Relaxed structures: CoCuSi2

In CoCuSi2, every Cu atom was replaced by Ni, Ag or Au. Each began in the structure of CoCuSi2, and the atoms and the lattice relaxed within its symmetry.

CoAuSi2 (Pmn21), relaxed in PBE (VASP):
{"group": "Pmn2_1", "cell": {"a": 3.518, "b": 5.484, "c": 5.931}, "sites": [["Au", "2a", 0, 0.7703, 0.8186], ["Co", "2a", 0, 0.2554, 0.6987], ["Si", "2a", 0, 0.4337, 0.0736], ["Si", "2a", 0, 0.902, 0.4091]]}

CoAgSi2 (Pmn21), held on the lattice of CoCuSi2, relaxed in PBE (VASP):
{"group": "Pmn2_1", "cell": {"a": 3.413, "b": 5.184, "c": 5.679}, "sites": [["Ag", "2a", 0, 0.7787, 0.8252], ["Co", "2a", 0, 0.265, 0.6904], ["Si", "2a", 0, 0.431, 0.079], ["Si", "2a", 0, 0.8903, 0.4054]]}
